YbRu2O4 (P2/m)

YbRu2O4 was built from YbFe2O4 (R-3m) by replacing Fe by Ru.

Method
The geometry is from r2SCAN (VASP, 520 eV cutoff) under symmetry constraints. Values from PBEsol (VASP) and the machine-learned potential PET-OMat-S follow a separate relaxation.

Computing times, on virtual CPUs of a shared AMD EPYC server
Method | k-points | One run
r2SCAN (VASP) | 9×5×4 | 3.4 min on 16 CPUs
PBEsol (VASP) | 9×5×4 | 2.2 min on 6 CPUs
HSE06 (VASP) | 5×3×2 | 24 min on 16 CPUs
PET-OMat-S | n/a | under 1 s on 1 CPU
One run is the wall time to compute the 14-atom cell from scratch, at fixed geometry with those k-points, plus any analysis of its bands, orbitals and charges, which differs between methods.

A machine-learned potential finds that this structure, once disturbed, distorts and gains at least 173 meV per atom. r2SCAN: The 4f electrons are frozen in the core as in Yb2+, so there are no 4f levels or moments. PBEsol: The 4f electrons are frozen in the core as in Yb2+, so there are no 4f levels or moments. r2SCAN (VASP): With the Yb_2 pseudopotential, volumes can be far from those in all-electron runs with the same functional: YbO's is 5% smaller and YbF2's over 10% smaller, while YbS's is 4% larger. PBEsol (VASP): With the Yb_2 pseudopotential, volumes can be far from those in all-electron runs with the same functional: YbO's is 5% smaller and YbF2's over 10% smaller, while YbS's is 4% larger. The density of states is a broadened average over interpolated bands, and can be 20% or more from the value at the Fermi level itself.

Structure
data_YbRu2O4
_symmetry_space_group_name_H-M 'P2/m'
_symmetry_Int_Tables_number 10
_cell_length_a 5.765
_cell_length_b 3.344
_cell_length_c 9.161
_cell_angle_alpha 90
_cell_angle_beta 101.47
_cell_angle_gamma 90
loop_
_atom_site_label
_atom_site_fract_x
_atom_site_fract_y
_atom_site_fract_z
O1 0.1302 0 0.3907
O2 0.709 0 0.1363
Ru1 0.2371 0 0.6523
Yb1 0 0 0
O3 0.3567 0.5 0.5839
O4 0.2072 0.5 0.1294
Ru2 0.3008 0.5 0.3395
Yb2 0.5 0.5 0

Stability
At 0 K, PET-OMat-S finds it unstable, with imaginary vibration at the zone centre (down to 44i cm⁻¹).

Properties
Property | Method and value
Formation energy (eV/atom) | r2SCAN gives −1.523, PBEsol gives −1.374
Volume per atom (Å³) | r2SCAN gives 12.36, PBEsol gives 12.08, PET-OMat-S gives 12.72
Density of states within 0.4 eV of E_F (states/eV per atom) | r2SCAN gives 0.49, PBEsol gives 0.63

It has no band gap in r2SCAN, and the states at the Fermi level are mainly Ru d and O p.